Relaxed structures from a DFT study of Si on O's site in ZrO2 (P42/nmc)

They can include metastable forms and reference structures, such as a clean host or a free molecule. Learned potentials proposed many of the starting structures, and made any amorphous part.

A periodic cell (O39SiZr20, charge -4), relaxed in r2SCAN:
60
Lattice="3.6008 7.2017 -5.2272 3.6008 7.2017 5.2272 7.2017 -3.6008 -5.2272" pbc="T T T"
O 9.995 2.469 -8.129
O 8.304 4.433 -7.64
Zr 6.521 4.456 -6.643
Zr 10.05 4.385 -6.539
O 5.929 2.762 -5.709
O 9.674 6.208 -5.715
O 9.769 2.637 -5.554
O 6.362 6.158 -5.404
O 7.636 0.958 -5.064
O 8.02 4.358 -4.997
O 8.106 8.058 -5.007
O 4.239 4.514 -4.923
O 11.319 8.059 -4.873
Zr 8.175 6.226 -4.06
Zr 8.228 9.913 -4.016
Zr 11.856 9.864 -3.984
Zr 8.462 -0.453 -3.887
Zr 8.289 2.577 -3.877
Zr 4.574 2.676 -3.913
Zr 11.824 6.327 -3.949
Zr 4.767 6.109 -3.77
O 6.353 2.498 -3.063
O 9.935 6.181 -3.051
O 6.416 -0.663 -3.024
O 10.005 9.92 -2.976
O 10.113 2.737 -2.903
O 2.764 2.879 -2.922
O 6.547 6.21 -2.767
O 6.507 9.924 -2.758
O 8.151 8.14 -2.52
O 4.442 0.958 -2.397
O 8.082 4.254 -2.393
O 8.258 11.766 -2.373
O 8.189 0.959 -2.26
O 4.668 4.422 -2.301
O 11.719 8.022 -2.339
O 4.651 7.798 -2.155
Zr 9.987 4.501 -1.599
Zr 6.247 0.884 -1.403
Zr 2.818 4.487 -1.367
Zr 9.891 8.12 -1.409
Zr 6.474 8.167 -1.35
Zr 6.485 11.764 -1.354
Zr 6.439 4.58 -1.211
Zr 2.587 0.838 -1.119
O 9.235 6.316 -0.657
O 9.386 2.646 -0.477
O 6.101 2.706 -0.429
O 2.861 2.758 -0.25
O 6.078 9.937 -0.316
O 6.242 6.41 -0.226
O 7.928 8.17 0.245
O 4.564 4.586 0.266
O 4.29 8.101 0.316
Si 0.522 1.009 0.441
O 7.747 4.484 0.411
Zr 8.261 6.33 1.24
Zr 4.737 6.336 1.332
O 6.458 6.236 2.412
O 4.692 8.177 2.703

A periodic cell (O39SiZr20, charge -4), relaxed in r2SCAN:
60
Lattice="3.6008 7.2017 -5.2272 3.6008 7.2017 5.2272 7.2017 -3.6008 -5.2272" pbc="T T T"
O 10.007 2.589 -8.125
O 8.298 4.574 -7.646
Zr 10.069 4.305 -6.577
Zr 6.471 4.458 -6.645
O 10.207 2.552 -5.595
O 9.844 6.154 -5.622
O 6.453 6.205 -5.489
O 6.184 2.673 -5.422
O 8.278 4.244 -5.151
O 8.101 0.939 -5.044
O 11.486 8.062 -4.897
O 8.217 7.981 -4.781
Zr 8.098 6.027 -4.074
Zr 11.723 6.271 -4.004
Zr 11.851 9.91 -3.993
Zr 8.225 9.788 -3.887
Zr 8.297 -0.714 -3.789
Zr 7.888 2.695 -3.84
Zr 4.489 2.757 -3.83
Zr 4.926 5.983 -3.814
O 6.318 -0.528 -3.051
O 9.865 2.752 -3.049
O 9.872 6.304 -2.983
O 10.042 10.035 -2.853
O 6.206 2.519 -2.751
O 2.648 2.771 -2.843
O 6.57 6.581 -2.752
O 6.452 10.145 -2.836
O 7.959 4.407 -2.454
O 11.708 8.131 -2.373
O 8.104 0.962 -2.332
O 4.383 0.9 -2.169
O 4.557 4.459 -2.249
O 4.61 8.393 -2.227
O 8.17 11.904 -2.202
O 8.174 8.511 -2.144
Zr 9.887 4.545 -1.611
Zr 6.218 0.813 -1.286
Zr 2.674 4.423 -1.336
Zr 9.958 8.102 -1.318
Zr 6.327 11.751 -1.317
Zr 2.481 0.878 -1.196
Zr 6.379 8.127 -1.212
Zr 6.313 4.433 -1.119
O 9.298 2.713 -0.566
O 9.28 6.406 -0.546
O 6.159 6.317 -0.266
O 6.076 9.967 -0.281
O 6.22 2.623 -0.232
O 2.866 2.703 -0.182
O 4.461 8.077 0.244
O 7.761 11.686 0.301
Si 0.432 0.814 0.371
O 4.662 4.423 0.407
O 7.777 4.517 0.36
O 7.779 8.192 0.467
Zr 4.553 6.256 1.302
Zr 8.14 6.322 1.309
O 6.356 6.213 2.372
O 4.533 8.06 2.662

A periodic cell (O95SiZr48, charge -4), relaxed in r2SCAN:
144
Lattice="0 -7.2017 10.4544 7.2017 -10.8025 0 7.2017 10.8025 0" pbc="T T T"
O 7.755 8.074 0.1
O 7.968 4.619 0.227
O 7.985 -6.395 0.257
O 4.303 -6.288 0.325
O 4.666 -2.772 0.272
O 7.988 -2.781 0.327
O 4.63 0.853 0.337
O 8.002 0.935 0.305
O 4.451 4.478 0.298
Si 7.544 -10.032 0.375
O 11.346 -2.7 0.368
O 11.187 0.881 0.389
Zr 8.167 2.784 1.243
Zr 8.134 -4.564 1.287
Zr 4.562 -4.542 1.328
Zr 11.762 -4.492 1.294
Zr 4.546 -0.999 1.294
Zr 8.148 -0.902 1.29
Zr 11.864 -0.868 1.267
Zr 11.81 2.64 1.258
Zr 4.604 2.654 1.271
Zr 8.287 6.394 1.335
Zr 1.267 -1.287 1.359
Zr 8.332 -7.986 1.507
O 6.39 6.394 2.223
O 6.358 -7.893 2.318
O 9.908 -4.478 2.334
O 6.328 -0.884 2.346
O 9.976 -0.893 2.308
O 9.954 2.721 2.311
O 6.379 2.779 2.303
O 2.815 -4.589 2.439
O 6.355 -4.515 2.357
O 13.64 -1.064 2.358
O 10.113 -7.962 2.468
O 2.867 -0.763 2.533
O 8.184 4.537 2.793
O 4.557 -6.284 2.94
O 4.572 -2.718 2.898
O 11.749 -2.726 2.892
O 8.142 -2.649 2.889
O 8.174 0.889 2.859
O 11.842 0.91 2.871
O 4.598 1.028 2.923
O 4.603 4.678 2.898
O 8.197 -6.245 2.951
O 1.014 -2.792 2.956
O 8.226 -9.615 3.1
Zr 6.41 4.505 3.848
Zr 6.42 -9.9 3.934
Zr 2.75 -6.315 3.89
Zr 6.352 -6.319 3.921
Zr 10.04 -6.267 3.932
Zr 6.372 -2.707 3.925
Zr 9.961 -2.686 3.856
Zr 13.545 -2.671 3.896
Zr 6.392 0.884 3.881
Zr 9.989 0.876 3.858
Zr 2.824 -2.712 3.974
Zr 2.842 0.908 3.993
O 9.963 -4.466 4.945
O 13.609 -4.509 4.859
O 6.292 -0.905 4.937
O 9.969 -0.909 4.921
O 6.408 2.701 4.858
O 9.912 2.665 4.936
O 6.346 -11.674 4.964
O 6.351 -8.111 4.961
O 9.932 -8.053 5.026
O 2.725 -4.515 5.006
O 6.321 -4.496 4.96
O 2.738 -0.903 5.031
O 8.13 0.851 5.431
O 8.159 4.492 5.355
O 4.506 -9.893 5.508
O 4.506 -6.326 5.528
O 8.105 -6.285 5.531
O 11.747 -6.298 5.466
O 0.922 -2.681 5.509
O 4.493 -2.729 5.525
O 8.1 -2.695 5.477
O 11.773 -2.688 5.479
O 4.503 0.911 5.508
O 8.13 -9.908 5.595
Zr 0.872 -4.519 6.442
Zr 8.09 2.689 6.423
Zr 11.547 -8.087 6.534
Zr 8 -4.492 6.541
Zr 11.579 -4.481 6.503
Zr 8.046 -0.904 6.513
Zr 11.657 -0.891 6.53
Zr 8.057 -11.708 6.581
Zr 4.433 -8.105 6.586
Zr 8.035 -8.085 6.561
Zr 4.419 -4.546 6.598
Zr 4.413 -0.908 6.556
O 13.443 -4.527 7.426
O 6.234 2.678 7.409
O 9.809 -4.388 7.52
O 6.251 -0.876 7.51
O 9.845 -0.896 7.538
O 9.843 -11.791 7.603
O 6.246 -11.728 7.572
O 9.812 -8.156 7.597
O 2.647 -8.14 7.573
O 6.246 -8.148 7.581
O 2.624 -4.506 7.622
O 6.237 -4.474 7.568
O 0.839 -6.357 7.823
O 11.467 -6.278 7.999
O 8.052 0.922 8.014
O 8.029 -13.567 8.111
O 4.443 -9.944 8.132
O 4.438 -6.303 8.13
O 8.006 -6.288 8.1
O 4.433 -2.721 8.119
O 11.628 -2.668 8.073
O 8.013 -2.64 8.089
O 4.367 0.824 8.056
O 8.046 -9.989 8.156
Zr 13.403 -6.326 8.794
Zr 6.227 0.918 9.022
Zr 6.229 -13.568 9.11
Zr 2.624 -9.905 9.146
Zr 9.835 -2.675 9.113
Zr 6.259 -9.972 9.183
Zr 9.844 -9.958 9.197
Zr 2.401 -6.32 9.229
Zr 6.198 -6.329 9.174
Zr 9.774 -6.327 9.204
Zr 2.639 -2.782 9.16
Zr 6.233 -2.665 9.163
O 12.769 -8.14 9.819
O 12.874 -4.525 9.889
O 5.928 -0.85 10.037
O 9.549 -8.145 10.097
O 6.255 -4.477 10.149
O 9.65 -4.44 10.089
O 6.246 -11.815 10.18
O 9.749 -11.801 10.17
O 2.859 -8.145 10.202
O 6.322 -8.14 10.163
O 9.842 -0.879 10.176
O 2.772 -4.539 10.293

A periodic cell (O39SiZr20, charge -3, atomic moments summing to 0.7 μB), relaxed in r2SCAN:
60
Lattice="3.6008 7.2017 -5.2272 3.6008 7.2017 5.2272 7.2017 -3.6008 -5.2272" pbc="T T T"
O 9.945 2.782 -8.101
O 8.132 4.49 -7.565
Zr 9.903 4.314 -6.507
Zr 6.362 4.456 -6.529
O 9.996 6.165 -5.57
O 9.899 2.569 -5.465
O 6.234 2.676 -5.482
O 6.445 6.259 -5.518
O 13.299 9.937 -5.477
O 8.148 4.41 -4.973
O 4.428 4.551 -4.963
O 8.005 0.83 -4.85
O 8.338 7.945 -4.892
O 11.547 8.088 -4.84
Zr 11.667 6.189 -4.064
Zr 4.489 6.553 -4.093
Zr 8.162 9.78 -4.004
Zr 8.077 2.616 -3.898
Zr 4.476 2.765 -3.854
Zr 8.016 6.198 -3.88
Zr 11.737 9.881 -3.875
Zr 8.12 -0.724 -3.248
O 9.926 6.304 -2.959
O 2.596 2.745 -2.919
O 9.905 2.688 -2.903
O 6.298 2.837 -2.925
O 6.249 6.364 -2.88
O 9.889 9.947 -2.854
O 6.15 -0.709 -2.834
O 6.492 10.109 -2.788
O 8.025 4.561 -2.38
O 8.1 8.125 -2.369
O 4.538 1.143 -2.323
O 4.452 4.418 -2.294
O 4.514 8.178 -2.319
O 8.198 11.939 -2.277
O 8.094 1.145 -2.192
O 11.714 8.241 -2.247
Zr 2.661 0.819 -1.526
Zr 9.939 4.478 -1.533
Zr 2.711 4.331 -1.27
Zr 6.262 4.449 -1.296
Zr 6.363 8.079 -1.272
Zr 9.92 8.065 -1.314
Zr 6.223 0.837 -1.203
Zr 6.448 11.799 -1.244
O 9.288 6.329 -0.533
O 3.221 2.611 -0.415
O 6.226 2.666 -0.288
O 6.264 6.295 -0.302
O 6.16 9.956 -0.301
Si 0.892 1.567 0.012
O 4.498 8.004 0.125
O 7.829 4.437 0.335
O 4.586 4.477 0.33
O 7.882 8.191 0.321
Zr 8.11 6.255 1.18
Zr 4.548 6.257 1.269
O 6.379 6.345 2.29
O 4.504 8.007 2.536

A periodic cell (O39SiZr20, charge +6), relaxed in HSE06:
60
Lattice="3.6008 7.2017 -5.2272 3.6008 7.2017 5.2272 7.2017 -3.6008 -5.2272" pbc="T T T"
O 9.81 2.902 -8.164
O 7.95 4.726 -7.662
Zr 9.962 4.572 -6.675
Zr 6.341 4.34 -6.38
O 5.79 6.347 -5.696
O 9.818 2.714 -5.527
O 6.406 2.613 -5.315
O 9.999 6.396 -5.348
O 8.021 8.006 -5.063
O 8.143 0.908 -4.989
O 8.015 4.596 -5.049
O 11.906 8.218 -4.979
O 4.503 4.302 -4.901
Zr 8.092 2.782 -3.955
Zr 11.724 6.433 -3.996
Zr 8.092 9.761 -3.962
Zr 4.483 2.547 -3.891
Zr 4.483 6.108 -3.772
Zr 8.243 6.278 -3.829
Zr 11.54 9.969 -3.769
Zr 8.214 -0.693 -3.726
O 10.319 3.191 -2.884
O 6.345 6.275 -2.938
O 6.264 2.688 -2.755
O 6.393 -0.872 -2.729
O 2.69 2.666 -2.705
O 9.974 6.195 -2.729
O 4.585 8.118 -2.719
O 9.786 10.006 -2.678
O 6.445 9.981 -2.645
O 4.586 0.791 -2.483
O 8.033 4.429 -2.464
O 8.235 0.998 -2.4
O 8.172 8.025 -2.447
O 11.648 8.126 -2.412
O 4.416 4.623 -2.309
O 8.117 12.076 -2.169
Zr 6.323 8.024 -1.408
Zr 6.361 0.898 -1.329
Zr 2.922 1.035 -1.31
Zr 6.245 4.371 -1.321
Zr 9.651 4.634 -1.26
Zr 2.584 4.405 -1.227
Zr 9.903 8.045 -1.229
Zr 6.343 11.503 -1.118
O 6.82 13.544 -0.454
O 6.322 6.23 -0.285
O 6.273 2.61 -0.11
O 4.454 8.121 -0.089
O 6.244 9.783 -0.089
O 2.617 2.632 -0.016
O 9.886 6.297 -0.034
O 8.09 8.071 0.146
O 4.448 4.37 0.209
O 8.128 4.418 0.188
Zr 4.464 6.302 0.819
Zr 8.171 6.303 1.282
O 5.796 6.863 2.327
Si 4.491 6.528 3.546
O 4.481 8.226 3.888

A periodic cell (O39SiZr20, charge +5, net moment 1 μB), relaxed in HSE06:
60
Lattice="3.6008 7.2017 -5.2272 3.6008 7.2017 5.2272 7.2017 -3.6008 -5.2272" pbc="T T T"
O 9.875 3.241 -8.448
O 7.914 4.487 -7.547
Zr 9.913 4.515 -6.509
Zr 6.229 4.574 -6.452
O 9.834 2.657 -5.612
O 10.098 6.391 -5.627
O 6.3 2.736 -5.39
O 6.206 6.43 -5.342
O 8.028 0.898 -5.007
O 4.401 4.478 -4.986
O 8.161 4.595 -4.989
O 8.183 8.165 -5.028
O 11.943 8.265 -5.025
Si 6.377 -2.673 -4.416
Zr 4.524 2.619 -4.01
Zr 8.001 2.763 -3.994
Zr 11.818 6.278 -4.016
Zr 8.066 6.397 -3.94
Zr 8.221 -0.79 -3.815
Zr 4.625 6.213 -3.84
Zr 8.089 9.868 -3.822
Zr 11.494 9.852 -3.753
O 6.259 -1.416 -3.195
O 9.926 6.37 -2.965
O 9.858 2.657 -2.925
O 2.849 2.694 -2.757
O 6.19 2.735 -2.755
O 6.366 6.252 -2.762
O 9.799 9.766 -2.683
O 6.367 9.998 -2.711
O 8.01 4.446 -2.454
O 4.611 0.691 -2.388
O 8.023 0.812 -2.396
O 8.072 8.039 -2.365
O 4.627 8.106 -2.355
O 11.775 8.178 -2.399
O 8.122 11.734 -2.376
O 4.385 4.753 -2.33
Zr 9.932 4.534 -1.865
Zr 2.807 0.89 -1.43
Zr 6.201 4.511 -1.398
Zr 6.3 8.006 -1.279
Zr 9.92 8.093 -1.3
Zr 6.33 11.621 -1.328
Zr 6.36 1.066 -1.184
Zr 2.638 4.326 -1.169
O 10.521 3.287 -0.318
O 10.352 5.874 -0.326
O 6.32 9.801 -0.169
O 2.492 2.502 -0.104
O 6.391 2.821 -0.072
O 6.306 6.188 -0.114
O 4.349 4.385 0.234
O 4.437 8.037 0.205
O 8.272 7.967 0.224
O 8.363 4.487 0.342
Zr 4.444 6.217 1.228
Zr 7.865 6.302 1.425
O 6.181 6.348 2.479
O 4.612 8.221 2.679

A periodic cell (O39SiZr20, charge +4), relaxed in HSE06:
60
Lattice="3.6008 7.2017 -5.2272 3.6008 7.2017 5.2272 7.2017 -3.6008 -5.2272" pbc="T T T"
Si 10.106 4.502 -9.387
O 9.921 3.136 -8.39
O 8 4.485 -7.574
Zr 6.284 4.478 -6.525
Zr 9.945 4.501 -6.471
O 13.898 9.912 -5.71
O 9.967 2.654 -5.643
O 10.021 6.35 -5.608
O 6.372 2.648 -5.442
O 6.213 6.392 -5.439
O 8.215 8.16 -5.054
O 8.212 0.939 -4.983
O 4.575 4.378 -5.031
O 8.141 4.551 -4.994
O 11.823 8.146 -5.002
Zr 4.549 2.592 -4.025
Zr 8.037 2.765 -3.97
Zr 4.643 6.137 -3.989
Zr 11.828 6.237 -3.96
Zr 8.149 6.362 -3.952
Zr 8.274 -0.774 -3.882
Zr 8.122 9.864 -3.852
Zr 11.548 9.808 -3.823
O 6.31 -1.356 -3.148
O 9.88 2.715 -3.012
O 9.959 6.281 -2.999
O 6.364 6.25 -2.864
O 2.854 2.644 -2.802
O 6.239 2.726 -2.798
O 9.85 9.829 -2.77
O 6.4 9.923 -2.79
O 4.665 0.686 -2.437
O 8.068 0.794 -2.398
O 8.067 4.465 -2.392
O 4.396 4.697 -2.43
O 8.13 8.017 -2.4
O 11.805 8.168 -2.411
O 8.137 11.723 -2.432
O 4.609 8.129 -2.302
Zr 9.941 4.473 -1.616
Zr 2.853 0.85 -1.452
Zr 6.192 4.52 -1.469
Zr 6.334 8.043 -1.315
Zr 9.947 8.025 -1.316
Zr 6.351 11.673 -1.309
Zr 6.401 1.032 -1.194
Zr 2.676 4.329 -1.202
O 10.216 6.23 -0.424
O 2.52 2.493 -0.169
O 6.489 2.834 -0.156
O 6.386 6.155 -0.201
O 6.337 9.843 -0.208
O 4.416 4.361 0.167
O 8.185 8.009 0.187
O 8.589 4.464 0.347
O 4.526 8.035 0.279
Zr 4.456 6.186 1.222
Zr 7.928 6.321 1.343
O 6.239 6.343 2.381
O 4.6 8.182 2.87

A periodic cell (O39SiZr20, charge +3, net moment 1 μB), relaxed in HSE06:
60
Lattice="3.6008 7.2017 -5.2272 3.6008 7.2017 5.2272 7.2017 -3.6008 -5.2272" pbc="T T T"
Si 10.077 4.544 -9.387
O 9.9 3.183 -8.371
O 7.959 4.498 -7.557
Zr 6.24 4.521 -6.506
Zr 9.915 4.525 -6.458
O 13.865 9.935 -5.7
O 9.919 2.671 -5.636
O 9.989 6.383 -5.603
O 6.329 2.678 -5.43
O 6.192 6.416 -5.422
O 8.146 0.951 -4.961
O 4.533 4.398 -5.01
O 8.111 4.574 -4.983
O 8.175 8.158 -5.011
O 11.822 8.169 -4.967
Zr 4.514 2.612 -4
Zr 8.013 2.783 -3.975
Zr 4.61 6.177 -3.985
Zr 11.779 6.269 -3.958
Zr 8.095 6.364 -3.913
Zr 8.241 -0.747 -3.82
Zr 11.534 9.825 -3.776
Zr 8.101 9.889 -3.846
O 6.269 -1.332 -3.13
O 9.844 2.747 -3.004
O 9.924 6.294 -2.982
O 2.786 2.662 -2.811
O 6.233 2.738 -2.805
O 6.316 6.297 -2.832
O 6.392 9.951 -2.762
O 9.812 9.848 -2.741
O 4.652 0.682 -2.45
O 8.044 0.821 -2.358
O 8.015 4.498 -2.379
O 4.322 4.752 -2.445
O 8.108 8.029 -2.372
O 11.771 8.184 -2.376
O 8.103 11.755 -2.404
O 4.59 8.193 -2.275
Zr 9.89 4.486 -1.622
Zr 2.866 0.915 -1.43
Zr 6.092 4.491 -1.442
Zr 6.321 8.04 -1.298
Zr 9.936 8.045 -1.28
Zr 6.313 11.679 -1.276
Zr 6.328 1.092 -1.174
Zr 2.682 4.311 -1.175
O 10.171 6.229 -0.399
O 6.342 6.18 -0.179
O 6.313 9.85 -0.191
O 2.459 2.496 -0.108
O 6.485 2.869 -0.092
O 4.394 4.417 0.217
O 8.16 8.031 0.208
O 4.478 8.064 0.291
O 8.56 4.476 0.359
Zr 4.436 6.24 1.265
Zr 7.887 6.325 1.349
O 6.215 6.351 2.413
O 4.568 8.178 2.885

A periodic cell (O39SiZr20, charge +2), relaxed in HSE06:
60
Lattice="3.6008 7.2017 -5.2272 3.6008 7.2017 5.2272 7.2017 -3.6008 -5.2272" pbc="T T T"
Si 10.111 4.5 -9.377
O 9.959 3.142 -8.384
O 8.006 4.393 -7.558
Zr 6.263 4.482 -6.557
Zr 9.946 4.503 -6.463
O 9.917 2.642 -5.671
O 10.123 6.379 -5.664
O 13.923 9.894 -5.724
O 6.424 2.669 -5.466
O 6.234 6.365 -5.444
O 4.577 4.336 -5.058
O 8.201 0.896 -4.979
O 8.207 4.57 -4.989
O 8.229 8.047 -5.018
O 11.866 8.189 -4.986
Zr 4.628 6.117 -4.072
Zr 8.101 2.741 -4.046
Zr 11.756 6.287 -4.041
Zr 8.121 9.868 -4.03
Zr 4.529 2.628 -3.879
Zr 8.283 -0.781 -3.797
Zr 8.072 6.295 -3.848
Zr 11.546 9.813 -3.745
O 6.287 -1.372 -3.142
O 9.878 2.76 -3.02
O 9.959 6.232 -3.018
O 2.731 2.615 -2.847
O 6.338 2.731 -2.845
O 6.277 6.262 -2.845
O 9.779 9.822 -2.78
O 6.465 9.943 -2.797
O 4.722 0.641 -2.514
O 4.324 4.691 -2.549
O 8.085 0.799 -2.381
O 8.041 4.521 -2.36
O 8.124 7.942 -2.369
O 11.783 8.166 -2.39
O 8.136 11.796 -2.425
O 4.622 8.232 -2.297
Zr 9.934 4.478 -1.606
Zr 6.067 4.433 -1.453
Zr 2.961 0.912 -1.443
Zr 6.348 8.047 -1.31
Zr 9.939 8.065 -1.299
Zr 6.349 11.645 -1.302
Zr 6.326 1.118 -1.207
Zr 2.74 4.232 -1.201
O 10.101 6.257 -0.414
O 6.399 6.169 -0.216
O 6.303 9.849 -0.22
O 2.471 2.438 -0.082
O 6.533 2.869 -0.073
O 4.424 4.478 0.195
O 8.168 8.086 0.199
O 4.513 8.037 0.27
O 8.603 4.429 0.36
Zr 7.961 6.342 1.248
Zr 4.508 6.268 1.318
O 6.323 6.321 2.379
O 4.609 8.082 2.899

A periodic cell (O39SiZr20, charge +1, net moment 1 μB), relaxed in HSE06:
60
Lattice="3.6008 7.2017 -5.2272 3.6008 7.2017 5.2272 7.2017 -3.6008 -5.2272" pbc="T T T"
O 9.903 2.409 -7.937
O 8.152 4.541 -7.559
Zr 9.965 4.476 -6.463
Zr 6.347 4.56 -6.539
O 10.041 6.333 -5.689
O 6.343 2.733 -5.51
O 13.617 9.929 -5.5
O 9.843 2.704 -5.447
O 6.127 6.381 -5.428
O 8.097 0.931 -4.995
O 4.482 4.42 -4.951
O 8.082 4.591 -5.008
O 8.124 8.054 -5.028
O 11.699 8.237 -4.929
Si 6.746 -2.46 -4.218
Zr 8.097 2.797 -3.977
Zr 11.747 6.377 -3.963
Zr 8.266 9.849 -3.95
Zr 4.546 2.667 -3.89
Zr 8.05 6.34 -3.908
Zr 11.889 10.065 -3.892
Zr 8.47 -0.637 -3.811
Zr 4.516 6.113 -3.8
O 6.457 -1.04 -3.254
O 9.882 6.14 -3.083
O 6.331 2.604 -2.906
O 9.879 2.712 -2.891
O 10.001 9.893 -2.889
O 2.778 2.605 -2.841
O 6.313 6.289 -2.811
O 6.523 9.947 -2.751
O 4.626 0.751 -2.422
O 8.01 4.435 -2.439
O 8.146 8.085 -2.422
O 8.18 0.86 -2.332
O 4.521 4.442 -2.349
O 11.683 7.849 -2.298
O 4.561 8.11 -2.279
O 8.172 11.805 -2.31
Zr 9.868 4.519 -1.558
Zr 2.842 0.868 -1.404
Zr 6.376 0.981 -1.296
Zr 2.683 4.466 -1.267
Zr 6.296 4.545 -1.29
Zr 6.362 8.148 -1.28
Zr 9.925 8.149 -1.336
Zr 6.393 11.738 -1.245
O 9.494 6.328 -0.537
O 6.096 2.702 -0.336
O 2.619 2.576 -0.18
O 6.227 6.359 -0.237
O 6.182 9.935 -0.233
O 7.715 4.478 0.242
O 8.012 8.176 0.217
O 4.388 4.488 0.299
O 4.428 8.094 0.362
Zr 8.028 6.323 1.177
Zr 4.502 6.29 1.342
O 6.331 6.328 2.366
O 4.557 8.068 3.017

A periodic cell (O39SiZr20), relaxed in HSE06:
60
Lattice="3.6008 7.2017 -5.2272 3.6008 7.2017 5.2272 7.2017 -3.6008 -5.2272" pbc="T T T"
O 9.666 2.609 -7.965
O 8.092 4.497 -7.704
Zr 6.315 4.436 -6.598
Zr 9.816 4.469 -6.47
O 6.926 6.21 -5.92
O 6.263 2.676 -5.531
O 10.054 2.657 -5.453
O 10.008 6.27 -5.461
O 13.579 10.096 -5.376
O 8.226 4.418 -4.996
O 4.519 4.541 -4.991
O 8.625 8.224 -4.956
O 8.155 0.999 -4.928
O 11.886 8.132 -4.885
Si 5.884 7.966 -4.289
Zr 8.117 6.382 -4.11
Zr 4.499 2.64 -3.989
Zr 11.585 10.026 -4.004
Zr 8.086 2.752 -3.87
Zr 11.695 6.332 -3.85
Zr 8.115 -0.703 -3.777
Zr 4.145 6.114 -3.774
Zr 7.918 9.779 -3.846
O 6.135 6.472 -3.288
O 2.748 2.714 -2.876
O 6.275 2.842 -2.946
O 9.845 6.307 -2.866
O 9.848 9.919 -2.916
O 6.31 -0.87 -2.788
O 9.861 2.823 -2.824
O 6.303 10.253 -2.664
O 4.629 0.993 -2.455
O 7.988 4.673 -2.438
O 8.106 1.01 -2.317
O 4.435 4.573 -2.341
O 11.642 7.932 -2.254
O 8.049 8.097 -2.333
O 8.149 11.952 -2.315
O 4.377 8.035 -2.203
Zr 2.76 0.852 -1.564
Zr 9.766 4.585 -1.426
Zr 6.329 0.875 -1.296
Zr 6.251 4.452 -1.333
Zr 9.858 8.047 -1.311
Zr 6.213 8.15 -1.278
Zr 2.624 4.453 -1.248
Zr 6.341 11.775 -1.227
O 6.123 6.301 -0.505
O 6.648 2.736 -0.415
O 2.603 2.657 -0.231
O 10.084 6.254 -0.184
O 6.399 9.913 -0.219
O 8.081 4.634 0.175
O 8.131 8.031 0.212
O 4.548 4.354 0.282
O 4.586 8.133 0.401
Zr 4.478 6.231 1.234
Zr 8.193 6.314 1.332
O 6.332 6.482 2.1
O 4.456 8.193 3.038

A periodic cell (O39SiZr20, charge -1, net moment 1 μB), relaxed in HSE06:
60
Lattice="3.6008 7.2017 -5.2272 3.6008 7.2017 5.2272 7.2017 -3.6008 -5.2272" pbc="T T T"
Si 10.639 4.433 -9.666
O 10.012 2.376 -7.932
O 8.225 4.497 -7.604
Zr 6.399 4.517 -6.594
Zr 10.012 4.494 -6.513
O 6.454 2.714 -5.599
O 10.014 6.324 -5.625
O 9.802 2.723 -5.504
O 13.614 9.92 -5.454
O 6.174 6.278 -5.404
O 8.097 0.866 -5.022
O 4.511 4.279 -5.001
O 8.1 4.586 -5.036
O 8.078 7.995 -4.968
O 11.658 8.247 -4.983
Zr 8.101 2.75 -4.015
Zr 11.704 6.421 -4.035
Zr 8.196 9.818 -4.009
Zr 8.04 6.286 -3.899
Zr 4.411 2.576 -3.783
Zr 4.631 5.907 -3.841
Zr 11.947 9.979 -3.832
Zr 8.358 -0.679 -3.696
O 9.899 6.158 -3.066
O 6.314 -0.495 -3.023
O 6.322 2.557 -3.006
O 9.953 10.001 -2.959
O 9.882 2.742 -2.936
O 2.6 2.686 -2.793
O 6.296 6.352 -2.768
O 6.548 10.069 -2.732
O 7.947 4.45 -2.488
O 11.648 8.048 -2.388
O 8.126 8.144 -2.414
O 8.222 0.953 -2.326
O 4.447 1.055 -2.266
O 4.521 4.332 -2.313
O 8.195 11.96 -2.263
O 4.613 8.462 -2.143
Zr 9.84 4.529 -1.611
Zr 6.333 0.921 -1.401
Zr 9.907 8.166 -1.366
Zr 2.729 0.857 -1.294
Zr 6.288 4.492 -1.257
Zr 6.417 11.729 -1.275
Zr 2.658 4.465 -1.223
Zr 6.382 8.114 -1.211
O 9.38 6.378 -0.646
O 5.974 2.678 -0.413
O 6.202 6.292 -0.236
O 6.186 9.943 -0.192
O 2.632 2.577 -0.12
O 7.793 4.341 0.179
O 4.344 4.509 0.33
O 7.979 8.136 0.29
O 4.463 8.092 0.379
Zr 8.278 6.123 1.152
Zr 4.611 6.303 1.395
O 6.478 6.295 2.357
O 4.551 7.937 2.986

A periodic cell (O39SiZr20, charge -2), relaxed in HSE06:
60
Lattice="3.6008 7.2017 -5.2272 3.6008 7.2017 5.2272 7.2017 -3.6008 -5.2272" pbc="T T T"
O 9.999 2.399 -8.158
O 8.308 4.487 -7.647
Zr 6.488 4.485 -6.661
Zr 10.027 4.503 -6.495
O 6.374 2.729 -5.593
O 9.747 2.668 -5.628
O 9.756 6.295 -5.611
O 6.322 6.182 -5.384
O 8.029 0.848 -4.984
O 8.108 4.493 -5.022
O 8.057 8.062 -4.954
O 4.366 4.37 -4.903
O 11.454 8.07 -4.872
Si 7.572 -2.726 -4.771
Zr 8.073 2.711 -4.005
Zr 8.12 6.271 -3.993
Zr 8.228 9.863 -4.013
Zr 11.853 9.906 -3.965
Zr 11.723 6.301 -3.931
Zr 4.432 2.606 -3.76
Zr 4.749 5.973 -3.799
Zr 8.392 -0.685 -3.693
O 6.345 -0.606 -2.98
O 6.305 2.447 -3.023
O 9.903 2.761 -3.041
O 9.883 6.16 -3.012
O 9.97 10.064 -2.966
O 2.64 2.774 -2.778
O 6.415 6.37 -2.714
O 6.572 10.037 -2.716
O 7.918 4.383 -2.454
O 8.207 8.189 -2.425
O 8.2 0.904 -2.27
O 4.403 0.97 -2.303
O 11.638 8.056 -2.324
O 4.594 4.376 -2.248
O 8.181 11.965 -2.199
O 4.638 8.392 -2.111
Zr 9.854 4.448 -1.634
Zr 6.282 0.906 -1.391
Zr 2.671 4.483 -1.317
Zr 9.907 8.093 -1.28
Zr 6.475 8.16 -1.302
Zr 6.405 11.693 -1.238
Zr 2.554 0.874 -1.108
Zr 6.338 4.601 -1.142
O 9.332 6.313 -0.588
O 9.389 2.634 -0.516
O 6.114 2.703 -0.385
O 6.201 6.436 -0.192
O 6.159 9.887 -0.166
O 2.773 2.735 -0.131
O 7.784 4.495 0.346
O 4.495 4.564 0.349
O 8.052 8.189 0.262
O 4.258 8.085 0.367
Zr 8.232 6.292 1.263
Zr 4.64 6.324 1.399
O 6.447 6.238 2.389
O 4.586 8.053 2.794
